Relaxed structures from a DFT study of interstitial As in GeO2 (P42/mnm)

They can include metastable forms and reference structures, such as a clean host or a free molecule. Learned potentials proposed many of the starting structures, and made any amorphous part.

A periodic cell (AsGe32O64, atomic moments summing to 0.9 μB), relaxed in HSE06:
97
Lattice="0 8.8233 -5.7402 8.8233 0 -5.7402 -8.8233 0 -5.7402" pbc="T T T"
O 0.723 7.73 -15.694
Ge -0.004 4.46 -14.367
O -1.419 7.526 -14.36
O 3.065 7.503 -14.359
Ge 0.025 8.812 -14.333
O -0.905 5.372 -12.955
O 0.86 3.769 -12.938
Ge 2.224 6.635 -12.927
Ge -2.236 6.672 -12.915
O 0.826 7.929 -12.9
O 5.252 7.939 -12.895
O -3.572 7.973 -12.929
O -1.439 3.179 -11.485
Ge -0.062 4.637 -11.502
O -3.085 5.781 -11.496
O 1.355 5.846 -11.489
O -5.72 7.414 -11.494
O 7.349 7.413 -11.481
O -1.391 7.528 -11.488
O 3.068 7.502 -11.479
Ge -4.402 8.811 -11.5
Ge -0.01 8.816 -11.479
As 0.743 1.981 -11.213
O -0.787 0.838 -10.077
O 0.783 3.814 -10.085
O -5.257 5.264 -10.056
Ge -2.254 6.664 -10.061
O -3.575 7.957 -10.056
Ge -2.225 2.225 -10.049
O -3.569 3.547 -10.048
O 5.304 3.56 -10.014
O 3.586 5.283 -10.043
O -0.929 5.394 -10.035
Ge -6.594 6.591 -10.045
Ge 2.223 6.629 -10.043
Ge 6.57 6.594 -10.015
O 0.835 7.954 -10.046
O 5.244 7.955 -10.045
Ge 2.517 2.21 -9.943
O -5.748 3.095 -8.651
O -3.032 1.336 -8.626
O -1.329 3.063 -8.638
Ge -4.405 4.426 -8.619
Ge 4.444 4.432 -8.6
Ge -0.029 4.476 -8.621
O -7.419 5.743 -8.614
O 1.425 5.698 -8.635
O -3.101 5.766 -8.631
O 5.744 5.77 -8.596
O -1.453 7.526 -8.618
O 3.052 7.504 -8.604
Ge -4.371 8.799 -8.578
Ge -0.012 8.814 -8.618
O 1.407 1.271 -8.503
O 3.1 3.099 -8.525
O 0.668 7.627 -7.341
O -5.204 0.897 -7.19
O -0.848 0.869 -7.175
O 3.595 0.877 -7.162
Ge -2.191 2.209 -7.184
Ge 6.638 2.196 -7.17
Ge -6.507 2.279 -7.225
O 5.275 3.545 -7.174
O -3.5 3.582 -7.215
O 0.834 3.554 -7.19
O -5.246 5.291 -7.182
O -0.881 5.278 -7.182
O 3.575 5.264 -7.175
Ge -2.259 6.58 -7.215
Ge 2.226 6.571 -7.196
Ge 2.173 2.188 -7.132
O -7.307 0.423 -5.871
O -5.563 3.084 -5.761
Ge -0.016 8.383 -5.805
Ge 4.407 0.011 -5.732
O -3.045 1.349 -5.743
O 1.342 1.328 -5.714
O 5.793 1.33 -5.733
O -1.349 3.072 -5.741
O 3.043 3.067 -5.733
Ge -4.358 4.438 -5.748
Ge 0.002 4.399 -5.75
Ge 4.423 4.404 -5.747
O -3.067 5.74 -5.739
O 1.354 5.736 -5.746
O -5.152 0.836 -4.281
O -0.848 0.871 -4.304
O 3.568 0.884 -4.303
Ge -2.191 2.206 -4.298
Ge 2.182 2.203 -4.309
O 0.843 3.555 -4.309
O -0.872 5.28 -4.313
Ge 4.413 0.013 -2.883
O -3.03 1.33 -2.856
O 1.365 1.343 -2.869
O -1.323 3.058 -2.852
O -0.838 0.784 -1.402

A periodic cell (AsGe32O64, charge +5), relaxed in DD-RSH-CAM:
97
Lattice="0 8.8233 -5.7402 8.8233 0 -5.7402 -8.8233 0 -5.7402" pbc="T T T"
O 0.844 7.95 -15.815
O -1.363 7.465 -14.366
Ge -0.013 8.779 -14.386
Ge 2.192 6.586 -12.966
O 5.29 7.961 -12.976
O 0.743 3.524 -12.91
O -0.875 5.261 -12.918
Ge -2.232 6.637 -12.929
O 0.819 7.92 -12.902
O -3.543 7.958 -12.92
As -0.163 4.381 -11.576
O 3.095 7.509 -11.586
O -1.368 3.08 -11.518
O 1.306 5.548 -11.482
O -3.08 5.746 -11.523
O -5.785 7.454 -11.528
O -1.387 7.46 -11.499
Ge -4.414 8.781 -11.509
O 2.948 3.154 -11.417
O -0.847 0.861 -10.077
Ge 2.258 1.963 -10.085
Ge -2.215 2.2 -10.063
O -3.59 3.533 -10.081
O 0.764 3.546 -10.123
O 5.281 3.528 -10.076
O -5.292 5.248 -10.076
O -0.894 5.211 -10.132
O 3.726 5.301 -10.083
Ge -6.629 6.601 -10.082
Ge -2.282 6.619 -10.083
Ge 6.647 6.629 -10.078
O -3.587 7.944 -10.075
O 0.71 7.974 -10.077
Ge 2.414 8.044 -10.083
O 5.259 7.995 -10.081
Ge 2.091 4.77 -10.031
O 2.914 3.2 -8.779
Ge -4.435 4.414 -8.652
O -1.377 7.441 -8.661
Ge -4.267 0.029 -8.563
O 1.364 1.314 -8.632
O -3.064 1.366 -8.646
O -1.403 3.046 -8.638
O -5.819 3.057 -8.631
Ge -0.188 4.381 -8.557
Ge 4.57 4.41 -8.607
O 1.315 5.588 -8.649
O -7.491 5.73 -8.623
O -3.062 5.735 -8.641
O 5.805 5.768 -8.634
O -5.786 7.457 -8.634
O 3.098 7.517 -8.576
Ge -4.414 8.786 -8.641
Ge 6.601 2.191 -7.25
O -5.231 0.882 -7.187
O -0.871 0.86 -7.24
O 3.592 0.899 -7.227
Ge -6.627 2.173 -7.206
Ge -2.225 2.191 -7.176
Ge 2.151 2.199 -7.193
O -3.583 3.52 -7.229
O 0.769 3.502 -7.196
O 5.245 3.515 -7.188
O 3.564 5.249 -7.247
O -5.266 5.255 -7.174
O -0.897 5.276 -7.177
Ge -2.214 6.614 -7.216
Ge 2.181 6.576 -7.199
O 0.815 7.926 -7.249
Ge 4.568 0.043 -5.857
Ge -0.132 0.027 -5.809
O -7.462 1.303 -5.788
O -3.07 1.326 -5.773
O 5.783 1.387 -5.766
O 3.014 3.048 -5.774
O -1.384 3.061 -5.772
Ge -4.267 4.404 -5.811
Ge -0.036 4.413 -5.763
Ge 4.381 4.409 -5.764
O 1.338 5.732 -5.783
O -3.039 5.776 -5.77
O -1.371 7.479 -5.778
Ge -0.017 8.776 -5.766
O 1.346 1.296 -5.74
O 3.448 0.719 -4.339
O -5.225 0.809 -4.336
O -0.898 0.863 -4.333
Ge -2.222 2.187 -4.342
Ge 2.095 2.32 -4.332
O 0.794 3.569 -4.332
O -0.863 5.276 -4.332
Ge -0.133 0.02 -2.863
O -3.067 1.331 -2.907
O 1.343 1.31 -2.918
O -1.377 3.07 -2.899
Ge -0.035 4.416 -2.918
O -0.876 0.863 -1.435

A periodic cell (AsGe32O64, charge +4, atomic moments summing to 0.9 μB), relaxed in DD-RSH-CAM:
97
Lattice="0 8.8233 -5.7402 8.8233 0 -5.7402 -8.8233 0 -5.7402" pbc="T T T"
O 0.83 7.979 -15.784
Ge -0.049 8.79 -14.369
O 1.308 5.785 -14.313
O -1.355 7.422 -14.342
Ge -2.227 6.44 -12.979
O 0.803 3.597 -12.914
O -0.881 5.231 -12.921
Ge 2.221 6.624 -12.909
O -3.39 8.036 -12.871
O 0.874 8.004 -12.938
O 5.263 8.003 -12.917
O 1.305 1.349 -11.481
O 3.004 3.046 -11.481
O -1.381 3.058 -11.481
Ge -0.029 4.422 -11.481
Ge 4.335 4.464 -11.481
O -3.099 5.742 -11.481
O 1.312 5.808 -11.48
O 5.718 5.793 -11.481
O -1.333 7.348 -11.481
O -5.895 7.454 -11.481
O 3.04 7.505 -11.481
O 7.45 7.474 -11.481
Ge -2.345 8.804 -11.481
Ge 8.761 8.819 -11.481
Ge -2.247 2.215 -10.053
O 5.203 3.628 -10.05
O -5.32 5.28 -10.054
Ge 2.221 6.624 -10.053
Ge 6.595 6.627 -10.062
O -3.39 8.036 -10.09
O -0.911 0.84 -10.024
Ge 2.062 2.285 -10.036
O -3.596 3.579 -10.028
O 0.802 3.596 -10.048
O -0.881 5.231 -10.041
O 3.502 5.276 -10.045
Ge -2.227 6.44 -9.983
Ge -6.709 6.573 -9.995
O 0.875 8.004 -10.023
O 5.263 8.003 -10.044
O 5.727 1.409 -8.66
Ge 4.428 0.021 -8.572
O -3.097 1.41 -8.562
O 1.247 1.396 -8.575
O -5.808 3.071 -8.583
O -1.347 3.073 -8.624
O 3.016 3.071 -8.638
O 7.477 3.073 -8.598
Ge -4.485 4.434 -8.622
Ge -0.011 4.432 -8.59
Ge 4.338 4.434 -8.599
O -3.125 5.763 -8.577
O 1.308 5.785 -8.649
O 5.698 5.763 -8.644
O -1.355 7.422 -8.62
O -5.741 7.47 -8.642
O 3.083 7.469 -8.579
Ge -0.049 8.79 -8.592
O -5.427 0.843 -7.229
O 3.533 0.874 -7.19
Ge 6.576 2.215 -7.169
Ge -6.761 2.285 -7.186
Ge 2.211 2.261 -7.197
Ge -2.253 2.441 -7.213
O -3.621 3.628 -7.171
O 0.847 3.595 -7.175
O 5.227 3.578 -7.193
O -5.321 5.277 -7.176
O -0.882 5.273 -7.179
O 3.503 5.279 -7.168
Ge -2.228 6.628 -7.159
Ge 2.114 6.572 -7.226
O 0.83 7.979 -7.178
O -1.014 0.736 -7.012
Ge 4.39 0.034 -5.74
As -4.987 0.062 -5.741
Ge 0.299 0.058 -5.74
O 1.375 1.442 -5.741
O 5.725 1.374 -5.741
O -3.106 1.57 -5.741
O -1.351 3.128 -5.741
O 3.051 3.077 -5.74
Ge 4.369 4.399 -5.741
Ge -0.005 4.454 -5.741
O 1.312 5.784 -5.74
O -1.014 0.736 -4.471
O -5.427 0.843 -4.253
O 3.533 0.874 -4.291
Ge 2.21 2.261 -4.284
Ge -2.253 2.441 -4.268
O 0.846 3.595 -4.306
O -0.882 5.273 -4.302
Ge 4.428 0.021 -2.91
O 1.246 1.396 -2.906
Ge -0.011 4.432 -2.891
O -0.912 0.84 -1.457

A periodic cell (AsGe32O64, charge +3), relaxed in DD-RSH-CAM:
97
Lattice="0 8.8233 -5.7402 8.8233 0 -5.7402 -8.8233 0 -5.7402" pbc="T T T"
O 0.916 7.81 -15.578
O -1.355 7.438 -14.348
Ge -0.001 8.821 -14.268
O 0.881 3.537 -12.917
O -0.843 5.218 -12.894
Ge -2.193 6.611 -12.896
Ge 2.236 6.603 -12.904
O -3.561 7.953 -12.91
O 0.87 7.954 -12.896
O 5.309 7.959 -12.908
Ge -0.239 1.177 -11.481
O 1.477 1.498 -11.481
O -1.187 2.823 -11.481
Ge 0.098 4.469 -11.48
O -3.058 5.744 -11.48
O 1.395 5.76 -11.48
O -1.339 7.449 -11.48
O -5.784 7.454 -11.48
O 3.086 7.451 -11.48
Ge -4.393 8.819 -11.48
Ge 0.01 8.806 -11.48
Ge 4.418 8.795 -11.48
O -3.546 3.569 -10.057
O -5.261 5.22 -10.067
O -0.844 5.218 -10.067
Ge -2.193 6.61 -10.064
Ge 2.237 6.603 -10.057
O -3.561 7.952 -10.051
O 0.871 7.954 -10.065
O 5.309 7.958 -10.052
Ge -2.332 2.222 -9.957
Ge 2.322 2.26 -10.004
O 0.88 3.536 -10.043
O 5.277 3.553 -10.04
O 3.579 5.254 -10.04
Ge 6.542 6.529 -9.99
Ge -6.477 6.557 -9.959
O -0.928 0.93 -9.86
O -5.727 3.062 -8.653
O -3.079 5.732 -8.656
Ge 0 8.821 -8.693
O -3.111 1.351 -8.567
O 1.373 1.351 -8.614
O -1.388 3.075 -8.588
O 3.096 3.063 -8.568
O 7.435 3.075 -8.633
Ge -4.401 4.397 -8.589
Ge 0.012 4.391 -8.614
Ge 4.422 4.397 -8.632
O -7.406 5.701 -8.582
O 1.419 5.7 -8.638
O 5.744 5.732 -8.564
O -5.698 7.442 -8.573
O -1.355 7.439 -8.613
O 3.125 7.442 -8.647
Ge -4.399 8.805 -8.61
Ge 4.425 8.805 -8.61
O 0.916 7.809 -7.383
Ge 6.492 2.222 -7.263
Ge 2.346 6.556 -7.262
O -5.27 0.833 -7.173
O 3.582 0.832 -7.172
Ge -2.219 2.193 -7.162
Ge 2.211 2.178 -7.159
Ge -6.501 2.261 -7.217
O -3.547 3.552 -7.18
O 5.276 3.569 -7.163
O -0.869 5.238 -7.19
O 3.562 5.22 -7.154
O -5.244 5.253 -7.181
Ge -2.281 6.529 -7.231
O -0.856 0.842 -7.148
O 0.87 3.585 -7.147
O -3.066 1.343 -5.74
O 1.357 1.341 -5.74
O 5.79 1.348 -5.74
O -1.372 3.03 -5.74
O 3.08 3.038 -5.74
O -5.692 3.086 -5.74
Ge -0.094 4.333 -5.74
Ge -4.396 4.405 -5.74
Ge 4.424 4.39 -5.74
O -3.087 5.731 -5.741
O 1.163 6.053 -5.739
O -1.359 7.251 -5.74
As 0.274 7.792 -5.74
O -5.271 0.833 -4.308
O -0.856 0.842 -4.332
O 3.582 0.832 -4.308
Ge -2.219 2.193 -4.318
Ge 2.211 2.178 -4.321
O 0.87 3.585 -4.334
O -0.87 5.237 -4.29
O -3.111 1.351 -2.913
O 1.373 1.351 -2.866
Ge 0.012 4.39 -2.867
O -0.929 0.929 -1.62

A periodic cell (AsGe32O64, charge +2, atomic moments summing to 0.8 μB), relaxed in DD-RSH-CAM:
97
Lattice="0 8.8233 -5.7402 8.8233 0 -5.7402 -8.8233 0 -5.7402" pbc="T T T"
O 0.767 7.878 -15.785
O 3.037 7.487 -14.361
O -1.402 7.432 -14.346
Ge -0.099 8.72 -14.301
O -0.892 5.264 -12.952
O -3.559 7.924 -12.95
O 0.826 3.557 -12.911
Ge -2.221 6.598 -12.893
Ge 2.204 6.597 -12.917
O 0.798 7.888 -12.887
O 5.265 7.925 -12.881
O -1.339 3.036 -11.474
Ge -4.408 4.406 -11.459
Ge -0.104 4.462 -11.522
O -3.063 5.746 -11.483
O 1.334 5.738 -11.482
O 5.753 5.76 -11.465
O 3.054 7.425 -11.459
O 7.421 7.432 -11.486
O -5.788 7.49 -11.471
O -1.37 7.456 -11.484
Ge -4.325 8.742 -11.521
Ge -0.027 8.804 -11.478
Ge 4.4 8.818 -11.466
O -0.823 0.824 -10.045
As 2.021 1.188 -10.044
Ge -2.208 2.185 -10.046
Ge 2.461 3.371 -10.046
O -3.555 3.546 -10.046
O 5.237 3.534 -10.046
O 0.746 3.708 -10.045
O 3.408 5.031 -10.046
O -5.259 5.26 -10.046
O -0.919 5.284 -10.045
Ge -6.616 6.567 -10.047
Ge -2.215 6.601 -10.046
Ge 6.612 6.599 -10.046
Ge 2.111 6.668 -10.046
O -3.523 7.904 -10.046
O 5.255 7.947 -10.046
O 0.815 7.962 -10.046
O -3.05 1.327 -8.619
O -1.34 3.036 -8.618
O -5.767 3.051 -8.638
Ge -4.408 4.405 -8.634
Ge -0.103 4.462 -8.568
O -7.464 5.735 -8.608
O -3.063 5.745 -8.609
O 1.335 5.739 -8.61
O 5.752 5.76 -8.628
O 3.052 7.426 -8.633
O -1.369 7.456 -8.607
Ge -4.325 8.741 -8.569
Ge -0.028 8.804 -8.613
Ge 4.399 8.818 -8.625
Ge 4.54 4.423 -8.516
O 1.27 1.232 -8.375
O 3.127 3.176 -8.401
Ge -6.628 2.196 -7.258
O -5.248 0.833 -7.176
O -0.905 0.801 -7.158
O 3.575 0.832 -7.175
Ge -2.195 2.175 -7.182
Ge 6.628 2.176 -7.169
O -3.5 3.553 -7.228
O 0.827 3.557 -7.18
O -5.212 5.301 -7.205
Ge -2.221 6.598 -7.2
Ge 2.204 6.598 -7.173
O 0.797 7.888 -7.204
Ge 2.196 2.196 -7.095
O 5.324 3.555 -7.124
O -0.891 5.264 -7.139
O 3.612 5.304 -7.147
O -7.552 1.232 -5.976
O -5.696 3.173 -5.95
O -3.055 1.326 -5.75
Ge -4.281 4.421 -5.837
Ge -0.099 8.721 -5.789
O 1.339 1.328 -5.712
O 5.774 1.326 -5.733
O -1.365 3.041 -5.74
O 3.057 3.051 -5.714
Ge -0.001 4.383 -5.729
O 1.359 5.735 -5.744
O -5.062 0.786 -4.304
O -0.869 0.831 -4.306
O 3.55 0.834 -4.306
Ge -2.2 2.175 -4.306
Ge 2.195 2.189 -4.306
O 0.844 3.542 -4.306
O -0.863 5.251 -4.306
O -3.054 1.327 -2.86
O 1.338 1.328 -2.901
O -1.365 3.041 -2.872
Ge -0.001 4.384 -2.882
O -0.904 0.801 -1.452

A periodic cell (AsGe32O64, charge +1), relaxed in DD-RSH-CAM:
97
Lattice="0 8.8233 -5.7402 8.8233 0 -5.7402 -8.8233 0 -5.7402" pbc="T T T"
O 0.62 7.745 -15.785
O 3.039 7.496 -14.371
O -1.427 7.451 -14.331
Ge -0.093 8.737 -14.305
O 0.825 3.576 -12.923
O -0.89 5.27 -12.947
Ge -2.225 6.596 -12.895
Ge 2.209 6.608 -12.923
O -3.565 7.925 -12.94
O 0.803 7.892 -12.891
O 5.26 7.926 -12.891
O -1.339 3.045 -11.474
Ge -4.416 4.404 -11.463
Ge -0.079 4.46 -11.523
O -3.058 5.735 -11.484
O 1.338 5.747 -11.491
O 5.749 5.759 -11.461
O -1.364 7.445 -11.483
O 3.057 7.432 -11.461
O 7.397 7.449 -11.501
O -5.785 7.498 -11.46
Ge -4.296 8.762 -11.504
Ge -0.024 8.798 -11.477
O -0.839 0.827 -10.045
As 2.078 0.969 -10.045
Ge -2.207 2.185 -10.046
Ge 2.438 3.166 -10.045
O -3.56 3.543 -10.046
O 5.237 3.529 -10.046
O 0.772 3.715 -10.045
O 3.415 5.038 -10.047
O -5.267 5.26 -10.046
O -0.903 5.275 -10.046
Ge -6.647 6.591 -10.046
Ge -2.204 6.583 -10.045
Ge 2.136 6.635 -10.046
Ge 6.614 6.613 -10.046
O -3.504 7.876 -10.046
O 0.823 7.947 -10.046
O 5.249 7.955 -10.046
O -3.052 1.334 -8.616
O -5.775 3.047 -8.63
O -1.34 3.045 -8.618
Ge -4.416 4.403 -8.63
Ge -0.078 4.459 -8.568
O -7.456 5.732 -8.602
O -3.058 5.734 -8.607
O 1.338 5.749 -8.601
O 5.747 5.758 -8.631
O -1.363 7.445 -8.609
O 3.056 7.432 -8.63
Ge -4.295 8.761 -8.586
Ge -0.025 8.798 -8.615
Ge 4.509 4.433 -8.536
O 3.107 3.193 -8.396
O 1.202 1.299 -8.35
O -5.247 0.835 -7.166
O 3.577 0.835 -7.184
Ge -6.653 2.182 -7.246
Ge -2.185 2.189 -7.183
Ge 6.638 2.189 -7.167
O -3.512 3.558 -7.216
O 0.825 3.575 -7.168
O -5.213 5.314 -7.208
Ge -2.225 6.595 -7.198
Ge 2.208 6.608 -7.168
O 0.803 7.893 -7.2
O -0.92 0.79 -7.149
Ge 2.172 2.183 -7.107
O 5.312 3.56 -7.136
O -0.889 5.27 -7.144
O 3.611 5.317 -7.144
O -7.622 1.3 -6.002
O -5.715 3.189 -5.955
O -3.009 1.328 -5.766
Ge -4.313 4.432 -5.816
Ge -0.093 8.738 -5.785
Ge 4.397 0.001 -5.732
O 1.337 1.326 -5.7
O 5.771 1.334 -5.735
O 3.048 3.047 -5.721
O -1.355 3.057 -5.738
Ge -0.001 4.398 -5.728
O 1.367 5.731 -5.749
O -0.864 0.829 -4.305
O 3.552 0.841 -4.306
O -4.882 0.885 -4.305
Ge -2.195 2.187 -4.306
Ge 2.193 2.194 -4.305
O 0.845 3.553 -4.306
O -0.866 5.261 -4.306
Ge 4.397 0 -2.879
O 1.336 1.325 -2.912
O -1.355 3.056 -2.874
Ge -0.001 4.399 -2.883
O -3.008 1.329 -2.845
O -0.92 0.79 -1.462

A periodic cell (AsGe32O64, atomic moments summing to 0.9 μB), relaxed in DD-RSH-CAM:
97
Lattice="0 8.8233 -5.7402 8.8233 0 -5.7402 -8.8233 0 -5.7402" pbc="T T T"
O 0.714 7.722 -15.681
Ge -0.013 4.468 -14.372
O -1.425 7.518 -14.362
O 3.071 7.492 -14.355
Ge 0.03 8.814 -14.334
O 0.83 3.793 -12.952
O -0.922 5.374 -12.951
Ge 2.224 6.634 -12.927
Ge -2.237 6.677 -12.915
O 0.826 7.941 -12.899
O 5.261 7.942 -12.892
O -3.575 7.983 -12.932
O -1.425 3.138 -11.492
Ge -0.068 4.641 -11.512
O -3.096 5.8 -11.499
O 1.352 5.854 -11.49
O -5.729 7.411 -11.493
O 7.356 7.391 -11.48
O -1.396 7.527 -11.49
O 3.071 7.49 -11.479
Ge -4.393 8.8 -11.501
Ge -0.015 8.816 -11.478
As 0.819 1.978 -11.213
O -0.771 0.845 -10.072
Ge -2.224 2.227 -10.053
O -3.566 3.563 -10.054
O 0.742 3.813 -10.101
O -5.258 5.259 -10.057
Ge -2.251 6.664 -10.063
O -3.568 7.96 -10.053
O 5.303 3.568 -10.011
O 3.585 5.274 -10.04
O -0.945 5.388 -10.049
Ge -6.601 6.59 -10.042
Ge 2.223 6.629 -10.045
Ge 6.567 6.595 -10.014
O 0.834 7.968 -10.046
O 5.244 7.964 -10.046
Ge 2.572 2.2 -9.925
O -5.741 3.094 -8.657
O -3.037 1.346 -8.628
O -1.342 3.063 -8.637
Ge -4.398 4.433 -8.621
Ge 4.452 4.441 -8.598
Ge -0.037 4.474 -8.631
O 1.412 5.711 -8.643
O -7.42 5.753 -8.613
O -3.101 5.772 -8.629
O 5.74 5.782 -8.599
O -1.449 7.508 -8.615
O 3.054 7.49 -8.608
Ge -4.363 8.787 -8.57
Ge -0.013 8.811 -8.616
O 1.42 1.277 -8.495
O 3.112 3.094 -8.515
O 0.678 7.65 -7.333
O -5.212 0.881 -7.185
O -0.847 0.862 -7.178
O 3.599 0.858 -7.159
Ge -2.193 2.21 -7.187
Ge 6.636 2.193 -7.171
Ge -6.491 2.292 -7.241
O -3.501 3.59 -7.216
O 0.832 3.565 -7.194
O 5.275 3.562 -7.169
O -5.246 5.281 -7.184
O -0.879 5.269 -7.189
O 3.568 5.258 -7.177
Ge -2.258 6.575 -7.215
Ge 2.217 6.57 -7.2
Ge 2.167 2.186 -7.126
O -7.337 0.409 -5.829
O -5.544 3.083 -5.757
Ge 0.003 4.396 -5.753
Ge -0.033 8.386 -5.793
Ge 4.407 0.009 -5.73
O 1.338 1.338 -5.713
O 5.793 1.333 -5.732
O -3.044 1.353 -5.744
O -1.35 3.065 -5.744
O 3.039 3.056 -5.734
Ge -4.356 4.441 -5.748
Ge 4.421 4.412 -5.748
O -3.069 5.746 -5.738
O 1.352 5.741 -5.749
O -5.137 0.82 -4.277
O -0.849 0.862 -4.302
O 3.566 0.871 -4.304
Ge -2.191 2.207 -4.297
Ge 2.176 2.204 -4.311
O 0.839 3.567 -4.311
O -0.875 5.272 -4.314
Ge 4.408 0.014 -2.885
O -3.033 1.335 -2.854
O 1.373 1.356 -2.874
O -1.336 3.055 -2.856
O -0.831 0.78 -1.408

A periodic cell (AsGe32O64, charge -1), relaxed in DD-RSH-CAM:
97
Lattice="0 8.8233 -5.7402 8.8233 0 -5.7402 -8.8233 0 -5.7402" pbc="T T T"
O 0.669 7.673 -15.642
O 3.061 7.499 -14.357
Ge -0.024 4.474 -14.342
O -1.441 7.504 -14.34
Ge 0.012 8.819 -14.344
Ge 4.438 8.812 -14.323
O 0.798 3.85 -12.906
O -0.949 5.381 -12.927
Ge 2.222 6.63 -12.922
Ge -2.248 6.665 -12.902
O -3.568 7.97 -12.92
O 0.827 7.954 -12.904
O 5.255 7.953 -12.905
As 0.885 1.966 -11.469
O -1.465 3.157 -11.482
Ge -0.07 4.62 -11.483
O -3.111 5.801 -11.482
O 1.351 5.869 -11.482
O -5.715 7.395 -11.481
O 7.355 7.375 -11.481
O -1.403 7.528 -11.481
O 3.076 7.495 -11.481
Ge -4.387 8.795 -11.483
Ge -0.019 8.812 -11.481
O -0.872 0.758 -10.055
Ge -2.19 2.196 -10.058
O -3.563 3.559 -10.053
O 0.796 3.853 -10.063
O -5.267 5.255 -10.052
Ge -2.249 6.664 -10.06
O 0.827 7.955 -10.057
O 5.253 7.955 -10.055
Ge 2.505 2.254 -9.994
O 5.353 3.604 -9.99
O 3.595 5.296 -10.034
O -0.95 5.381 -10.037
Ge -6.619 6.596 -10.034
Ge 2.222 6.629 -10.041
Ge 6.574 6.592 -9.998
O -3.569 7.968 -10.044
O -5.722 3.087 -8.673
O -3.046 1.349 -8.625
O 5.778 1.348 -8.596
O -1.325 3.047 -8.639
O 7.498 3.048 -8.584
Ge -4.386 4.436 -8.627
Ge 4.439 4.439 -8.594
Ge -0.024 4.473 -8.624
O -7.412 5.738 -8.6
O 1.414 5.735 -8.624
O -3.1 5.782 -8.629
O 5.724 5.783 -8.592
O -1.444 7.506 -8.623
O 3.059 7.5 -8.605
Ge 0.01 8.818 -8.617
Ge 4.434 8.816 -8.637
O 1.384 1.309 -8.549
O 3.103 3.088 -8.548
O 0.663 7.665 -7.322
O -5.163 0.844 -7.192
O -0.858 0.858 -7.176
O 3.578 0.862 -7.17
Ge -2.191 2.213 -7.19
Ge 2.158 2.186 -7.161
Ge 6.634 2.196 -7.165
Ge -6.341 2.254 -7.231
O -3.47 3.604 -7.231
O 0.837 3.57 -7.185
O 5.26 3.56 -7.169
O -5.23 5.294 -7.188
O -0.881 5.265 -7.186
O 3.556 5.255 -7.17
Ge -2.248 6.59 -7.224
Ge 2.203 6.595 -7.189
O -7.337 0.322 -5.752
Ge 4.406 0.012 -5.741
O 1.331 1.337 -5.74
O 5.777 1.332 -5.741
O -3.041 1.361 -5.74
O 3.027 3.045 -5.742
O -5.436 3.115 -5.74
O -1.341 3.066 -5.742
Ge 0.005 4.398 -5.742
Ge 4.411 4.403 -5.741
Ge -4.319 4.47 -5.741
O 1.346 5.744 -5.741
O -3.057 5.761 -5.741
Ge -0.079 8.426 -5.742
O -5.159 0.84 -4.288
O -0.856 0.859 -4.305
O 3.577 0.863 -4.312
Ge -2.19 2.213 -4.292
Ge 2.16 2.187 -4.322
O 0.836 3.57 -4.298
O -0.881 5.266 -4.298
O 1.385 1.312 -2.929
O -0.869 0.76 -1.426

A periodic cell (AsGe32O64, atomic moments summing to 0.9 μB), relaxed in DD-RSH-CAM:
97
Lattice="0 8.8233 -5.7402 8.8233 0 -5.7402 -8.8233 0 -5.7402" pbc="T T T"
O 0.626 7.746 -15.786
O 3.037 7.506 -14.374
O -1.426 7.453 -14.331
Ge -0.098 8.738 -14.303
O 0.828 3.571 -12.924
O -0.891 5.271 -12.945
Ge -2.225 6.597 -12.896
Ge 2.21 6.608 -12.922
O -3.566 7.921 -12.937
O 0.806 7.892 -12.893
O 5.259 7.921 -12.894
O -1.337 3.046 -11.475
Ge -4.417 4.403 -11.464
Ge -0.076 4.457 -11.521
O -3.059 5.732 -11.482
O 1.337 5.742 -11.492
O 5.748 5.758 -11.461
O -1.363 7.444 -11.481
O 3.059 7.437 -11.463
O -5.788 7.507 -11.457
O 7.398 7.452 -11.502
Ge -4.296 8.764 -11.505
Ge -0.025 8.797 -11.477
O -0.841 0.829 -10.045
As 2.08 0.963 -10.045
Ge -2.206 2.185 -10.045
Ge 2.444 3.169 -10.046
O -3.56 3.541 -10.046
O 5.241 3.523 -10.046
O 0.771 3.702 -10.046
O 3.413 5.044 -10.046
O -5.266 5.263 -10.045
O -0.903 5.277 -10.046
Ge -6.649 6.588 -10.046
Ge -2.204 6.583 -10.046
Ge 2.142 6.63 -10.046
Ge 6.616 6.616 -10.047
O -3.508 7.877 -10.046
O 0.824 7.944 -10.046
O 5.252 7.953 -10.046
O -3.056 1.334 -8.615
O -5.774 3.049 -8.63
O -1.337 3.046 -8.616
Ge -4.418 4.402 -8.628
Ge -0.075 4.457 -8.57
O -7.456 5.729 -8.6
O -3.058 5.732 -8.61
O 1.337 5.742 -8.599
O 5.749 5.759 -8.632
O -1.363 7.444 -8.611
O 3.059 7.438 -8.629
Ge -4.295 8.764 -8.586
Ge -0.025 8.796 -8.615
Ge 4.511 4.433 -8.537
O 1.19 1.302 -8.358
O 3.114 3.188 -8.394
O -5.254 0.836 -7.163
O 3.57 0.836 -7.188
Ge -6.655 2.181 -7.243
Ge -2.185 2.189 -7.184
Ge 6.639 2.189 -7.168
O -3.509 3.558 -7.215
O 0.827 3.57 -7.167
O -5.211 5.318 -7.208
Ge -2.226 6.595 -7.195
Ge 2.21 6.608 -7.17
O 0.806 7.893 -7.198
O -0.922 0.792 -7.146
Ge 2.17 2.182 -7.109
O 5.316 3.559 -7.137
O -0.89 5.27 -7.146
O 3.613 5.321 -7.143
O -7.635 1.303 -5.994
O -5.709 3.185 -5.957
O -3.01 1.327 -5.768
Ge -4.313 4.431 -5.814
O 1.368 5.729 -5.751
Ge -0.098 8.739 -5.788
Ge 4.398 0 -5.732
O 1.335 1.321 -5.703
O 5.768 1.334 -5.736
O 3.05 3.05 -5.721
O -1.354 3.059 -5.737
Ge -0.001 4.399 -5.729
O -0.866 0.83 -4.305
O 3.548 0.846 -4.306
O -4.875 0.903 -4.304
Ge -2.196 2.186 -4.305
Ge 2.193 2.195 -4.306
O 0.846 3.549 -4.306
O -0.866 5.261 -4.306
Ge 4.398 0 -2.879
O 1.334 1.321 -2.91
O -1.353 3.059 -2.874
Ge -0.001 4.4 -2.882
O -3.01 1.327 -2.842
O -0.923 0.791 -1.465
